Crystal record: Sc4Sn3Ge (Pmm2)

This crystal was built from Sc4Ga3Ge (Pmm2) by replacing Ga by Sn.

How was it computed?
r2SCAN: meta-GGA DFT (VASP), gave the structure
PBEsol: plane-wave DFT (GPAW), relaxed for itself
MACE-MPA-0: machine-learned potential, relaxed for itself

Computing times, on virtual CPUs of a shared Intel Xeon server
Method | k-points | One run
r2SCAN (VASP) | 10×10×4 | not given
r2SCAN (GPAW) | 10×10×4 | 8.8 min on 8 CPUs
PBEsol (GPAW) | 10×10×4 | 4.1 min on 8 CPUs
r2SCAN-L (VASP) | 10×10×4 | not given
MACE-MPA-0 | n/a | under 1 s on 1 CPU
One run is the wall time to compute the 8-atom cell from scratch, at fixed geometry with those k-points, plus any analysis of its bands, orbitals and charges, which differs between methods.

The density of states is a broadened average over interpolated bands, and can be 20% or more from the value at the Fermi level itself.

What does the calculation predict?
Property | Method and value
Formation energy (eV/atom) | r2SCAN gives −0.703, PBEsol gives −0.716, MACE-MPA-0 gives −0.631
Volume per atom (Å³) | r2SCAN gives 22.66, PBEsol gives 21.89, MACE-MPA-0 gives 22.72
Bulk modulus (GPa) | MACE-MPA-0 gives 73
Density of states at E_F (states/eV per atom) | r2SCAN gives 0.54, PBEsol gives 0.58

It has no band gap in r2SCAN, and the states at the Fermi level are mainly Sc d.

What is known of its stability?
At 0 K, MACE-MPA-0 finds no imaginary vibration in a supercell of 32 atoms.

Where are the atoms?
The crystal is orthorhombic (Pmm2). Its primitive cell in extended XYZ format, in Å:
8
Lattice="4.0505 0 0 0 4.1948 0 0 0 10.6679" pbc="T T T"
Sc 0 0 0.088
Sc 0 2.097 5.394
Sc 2.025 0 2.798
Sc 2.025 2.097 8.323
Sn 0 0 7.869
Sn 0 2.097 2.444
Sn 2.025 0 5.733
Ge 2.025 2.097 0.433